Relaxed structures: MgCd3Zn2O6

One point defect at a time was put into MgCd3Zn2O6: O vacancy (site 4 of 6); Cd-on-Zn antisite (site 1 of 2). The perfect cell has 36 atoms. Its lattice was held, and the atoms relaxed.

A neutral O vacancy (site 4 of 6) in MgCd3Zn2O6 (P3m1), 36-atom cell, relaxed in r2SCAN (VASP):
{"group": "P31m", "cell": {"a": 5.884, "c": 16.887}, "sites": [["Cd", "1a", 0, 0, 0.3613], ["Cd", "1a", 0, 0, 0.665], ["Cd", "2b", "1/3", "2/3", 0.3236], ["Cd", "2b", "1/3", "2/3", 0.6586], ["Cd", "3c", 0, 0.6617, 0.8474], ["Mg", "1a", 0, 0, 0.0105], ["Mg", "2b", "1/3", "2/3", 0.0153], ["O", "1a", 0, 0, 0.1256], ["O", "1a", 0, 0, 0.7942], ["O", "2b", "1/3", "2/3", 0.132], ["O", "2b", "1/3", "2/3", 0.4587], ["O", "2b", "1/3", "2/3", 0.7888], ["O", "3c", 0, 0.6644, 0.9789], ["O", "3c", 0, 0.6734, 0.6045], ["O", "3c", 0, 0.6931, 0.2824], ["Zn", "3c", 0, 0.6557, 0.4897], ["Zn", "3c", 0, 0.6763, 0.1671]]}

A neutral O vacancy (site 4 of 6) in MgCd3Zn2O6 (P3m1), 36-atom cell, relaxed in PBEsol (VASP):
{"group": "P31m", "cell": {"a": 5.872, "c": 16.855}, "sites": [["Cd", "1a", 0, 0, 0.3613], ["Cd", "1a", 0, 0, 0.6657], ["Cd", "2b", "1/3", "2/3", 0.3242], ["Cd", "2b", "1/3", "2/3", 0.6584], ["Cd", "3c", 0, 0.6611, 0.8472], ["Mg", "1a", 0, 0, 0.0099], ["Mg", "2b", "1/3", "2/3", 0.0147], ["O", "1a", 0, 0, 0.126], ["O", "1a", 0, 0, 0.7945], ["O", "2b", "1/3", "2/3", 0.1324], ["O", "2b", "1/3", "2/3", 0.4587], ["O", "2b", "1/3", "2/3", 0.7884], ["O", "3c", 0, 0.6643, 0.9783], ["O", "3c", 0, 0.6743, 0.6045], ["O", "3c", 0, 0.693, 0.2829], ["Zn", "3c", 0, 0.657, 0.4896], ["Zn", "3c", 0, 0.6758, 0.1672]]}

A neutral Cd-on-Zn antisite (site 1 of 2) in MgCd3Zn2O6 (P3m1), 36-atom cell, relaxed in r2SCAN (VASP):
{"group": "P31m", "cell": {"a": 5.884, "c": 16.887}, "sites": [["Cd", "1a", 0, 0, 0.1622], ["Cd", "1a", 0, 0, 0.8505], ["Cd", "2b", "1/3", "2/3", 0.8446], ["Cd", "3c", 0, 0.3303, 0.6638], ["Cd", "3c", 0, 0.3436, 0.334], ["Mg", "3c", 0, 0.3394, 0.0087], ["O", "1a", 0, 0, 0.2905], ["O", "1a", 0, 0, 0.609], ["O", "1a", 0, 0, 0.9814], ["O", "2b", "1/3", "2/3", 0.2763], ["O", "2b", "1/3", "2/3", 0.6122], ["O", "2b", "1/3", "2/3", 0.9748], ["O", "3c", 0, 0.3283, 0.7929], ["O", "3c", 0, 0.3357, 0.4644], ["O", "3c", 0, 0.3613, 0.1232], ["Zn", "1a", 0, 0, 0.4943], ["Zn", "2b", "1/3", "2/3", 0.1611], ["Zn", "2b", "1/3", "2/3", 0.4976]]}

A neutral Cd-on-Zn antisite (site 1 of 2) in MgCd3Zn2O6 (P3m1), 36-atom cell, relaxed in PBEsol (VASP):
{"group": "P31m", "cell": {"a": 5.872, "c": 16.855}, "sites": [["Cd", "1a", 0, 0, 0.1618], ["Cd", "1a", 0, 0, 0.8501], ["Cd", "2b", "1/3", "2/3", 0.8447], ["Cd", "3c", 0, 0.3307, 0.6641], ["Cd", "3c", 0, 0.3427, 0.3342], ["Mg", "3c", 0, 0.339, 0.0081], ["O", "1a", 0, 0, 0.2899], ["O", "1a", 0, 0, 0.6093], ["O", "1a", 0, 0, 0.9808], ["O", "2b", "1/3", "2/3", 0.277], ["O", "2b", "1/3", "2/3", 0.6121], ["O", "2b", "1/3", "2/3", 0.9745], ["O", "3c", 0, 0.3287, 0.7928], ["O", "3c", 0, 0.3353, 0.4643], ["O", "3c", 0, 0.3611, 0.1236], ["Zn", "1a", 0, 0, 0.4944], ["Zn", "2b", "1/3", "2/3", 0.1615], ["Zn", "2b", "1/3", "2/3", 0.4973]]}
